Relaxed structures: WRuN

A uniaxial stress strained WRuN along [100]. Positive strain is tensile. Indices refer to the conventional cell of the ordered crystal (P4/nmm). The atoms and the rest of the lattice relaxed, so that the only stress is the imposed one.

WRuN (P4/nmm), relaxed in r2SCAN+SOC:
{"group": "P4/nmm", "origin": 2, "cell": {"a": 2.813, "c": 8.722}, "sites": [["N", "2c", 0.25, 0.25, 0.4138], ["Ru", "2c", 0.25, 0.25, 0.1023], ["W", "2c", 0.25, 0.25, 0.6687]]}

WRuN (P4/nmm), -2.4% uniaxial strain along [100], relaxed in r2SCAN:
{"group": "Pmmn", "origin": 2, "cell": {"a": 2.748, "b": 2.827, "c": 8.801}, "sites": [["N", "2b", 0.25, 0.75, 0.585], ["Ru", "2b", 0.25, 0.75, 0.8979], ["W", "2b", 0.25, 0.75, 0.3314]]}

WRuN (P4/nmm), -2.4% uniaxial strain along [100], relaxed in PBEsol:
{"group": "Pmmn", "origin": 2, "cell": {"a": 2.735, "b": 2.815, "c": 8.757}, "sites": [["N", "2b", 0.25, 0.75, 0.5839], ["Ru", "2b", 0.25, 0.75, 0.8978], ["W", "2b", 0.25, 0.75, 0.3309]]}

WRuN (P4/nmm), -1.2% uniaxial strain along [100], relaxed in r2SCAN:
{"group": "Pmmn", "origin": 2, "cell": {"a": 2.782, "b": 2.822, "c": 8.749}, "sites": [["N", "2b", 0.25, 0.75, 0.5857], ["Ru", "2b", 0.25, 0.75, 0.8976], ["W", "2b", 0.25, 0.75, 0.3312]]}

WRuN (P4/nmm), -1.2% uniaxial strain along [100], relaxed in PBEsol:
{"group": "Pmmn", "origin": 2, "cell": {"a": 2.768, "b": 2.808, "c": 8.714}, "sites": [["N", "2b", 0.25, 0.75, 0.5845], ["Ru", "2b", 0.25, 0.75, 0.8977], ["W", "2b", 0.25, 0.75, 0.3308]]}

WRuN (P4/nmm), +1.2% uniaxial strain along [100], relaxed in r2SCAN:
{"group": "Pmmn", "origin": 2, "cell": {"a": 2.809, "b": 2.849, "c": 8.662}, "sites": [["N", "2b", 0.25, 0.75, 0.5872], ["Ru", "2b", 0.25, 0.75, 0.8973], ["W", "2b", 0.25, 0.75, 0.3311]]}

WRuN (P4/nmm), +1.2% uniaxial strain along [100], relaxed in PBEsol:
{"group": "Pmmn", "origin": 2, "cell": {"a": 2.796, "b": 2.836, "c": 8.63}, "sites": [["N", "2b", 0.25, 0.75, 0.5861], ["Ru", "2b", 0.25, 0.75, 0.8975], ["W", "2b", 0.25, 0.75, 0.3308]]}

WRuN (P4/nmm), +2.4% uniaxial strain along [100], relaxed in r2SCAN:
{"group": "Pmmn", "origin": 2, "cell": {"a": 2.803, "b": 2.883, "c": 8.62}, "sites": [["N", "2b", 0.25, 0.75, 0.5883], ["Ru", "2b", 0.25, 0.75, 0.897], ["W", "2b", 0.25, 0.75, 0.3311]]}

WRuN (P4/nmm), +2.4% uniaxial strain along [100], relaxed in PBEsol:
{"group": "Pmmn", "origin": 2, "cell": {"a": 2.789, "b": 2.869, "c": 8.588}, "sites": [["N", "2b", 0.25, 0.75, 0.587], ["Ru", "2b", 0.25, 0.75, 0.8974], ["W", "2b", 0.25, 0.75, 0.3308]]}

WRuN (P4/nmm), +2.4% uniaxial strain along [100], relaxed in r2SCAN+SOC:
{"group": "Pmmn", "origin": 2, "cell": {"a": 2.801, "b": 2.881, "c": 8.633}, "sites": [["N", "2b", 0.25, 0.75, 0.588], ["Ru", "2b", 0.25, 0.75, 0.8972], ["W", "2b", 0.25, 0.75, 0.3312]]}

WRuN (P4/nmm), +2.4% uniaxial strain along [100], other dimensions held, relaxed in r2SCAN:
{"group": "Pmmn", "origin": 2, "cell": {"a": 2.815, "b": 2.883, "c": 8.705}, "sites": [["N", "2b", 0.25, 0.75, 0.5878], ["Ru", "2b", 0.25, 0.75, 0.8972], ["W", "2b", 0.25, 0.75, 0.3316]]}

WRuN (P4/nmm), +2.4% uniaxial strain along [100], other dimensions held, relaxed in PBEsol:
{"group": "Pmmn", "origin": 2, "cell": {"a": 2.802, "b": 2.869, "c": 8.671}, "sites": [["N", "2b", 0.25, 0.75, 0.5866], ["Ru", "2b", 0.25, 0.75, 0.8975], ["W", "2b", 0.25, 0.75, 0.3313]]}
